Triclinic GaPSSe3 from first principles

This crystal was derived from AlPSSe3 (P1) by replacing Al by Ga.

VASP relaxed the cell in r2SCAN, with PBE PAW potentials (P, S, Ga_d, Se), a 450 eV cutoff, Gaussian smearing of 0.02 eV. That geometry also served for the hybrid HSE06 (VASP).

Computing times, on virtual CPUs of a shared Intel Xeon server
Method | k-points | One run
r2SCAN (VASP) | 5×5×5 | not given
SCAN (GPAW) | 5×5×5 | 3.8 min on 2 CPUs
r2SCAN-L (VASP) | 5×5×5 | not given
r2SCANh (VASP) | 3×3×3 | not given
HSE06 (VASP) | 3×3×3 | not given
HSE06+BSE (VASP) | 6×6×6 | not given
One run is the wall time to compute the 6-atom cell from scratch, at fixed geometry with those k-points, plus any analysis of its bands, orbitals and charges, which differs between methods. The time of a method with +BSE in its name includes its semilocal bands and screening, but not the run whose gap it borrows.

The formation energy's elemental references include orthorhombic P and the S8 molecule. The thermal expansion is from quasi-harmonic theory to first order, for the perfect crystal. Against 74 measured crystals, r2SCAN's mean coefficient was typically 10% off, and one time in ten 30% or more. PBEsol's was no worse, at 9% and 21%. The phonons were computed in supercells, with k-meshes of their own. The learned potential's expansion is only a rough guide: typically 10% off PBEsol's, and at times a third or more.

The crystal is triclinic (P1). Its primitive cell in JSON:
{"lattice_angstrom": [[5.7587, -0.0007, 0.0122], [0.0034, 5.8522, 0.0012], [2.7777, 2.9161, 4.5918]], "species": ["Ga", "P", "S", "Se", "Se", "Se"], "fractional": [[0.9997, 0.9982, 0.0016], [0.7582, 0.2491, 0.5084], [0.8571, 0.3437, 0.7433], [0.1146, 0.1496, 0.2545], [0.4099, 0.8908, 0.7548], [0.6394, 0.5935, 0.2558]]}

Property | Method and value
Band gap (eV) | r2SCAN gives 1.96, HSE06 gives 2.60
Formation energy (eV/atom) | r2SCAN gives −0.404
Volume per atom (Å³) | r2SCAN gives 25.76
Mean linear thermal expansion coefficient at 300 K (10⁻⁶/K) | r2SCAN gives 12.6

In r2SCAN the gap is indirect; the valence edge is mainly Se p; the conduction edge is mainly Se p and P s. The machine-learned potential PET-OMAD-S disagrees on the mean linear thermal expansion coefficient at 300 K, giving 25.9 × 10⁻⁶/K. Excitons were added by the Bethe-Salpeter equation (HSE06+BSE, in VASP), on r2SCAN bands moved rigidly to the gap of HSE06. In tests, such excitons' binding energies lay 10 to 90% above those of published calculations. The ions are held still. In a polar crystal their screening weakens the real binding, at times severalfold if it is well under 1 eV. In HSE06+BSE, the lowest direct exciton's binding energy is 0.36 eV. The binding energy counts from the smallest direct gap, and that exciton is dark or weak.

At 0 K, r2SCAN finds no imaginary vibration at the zone centre.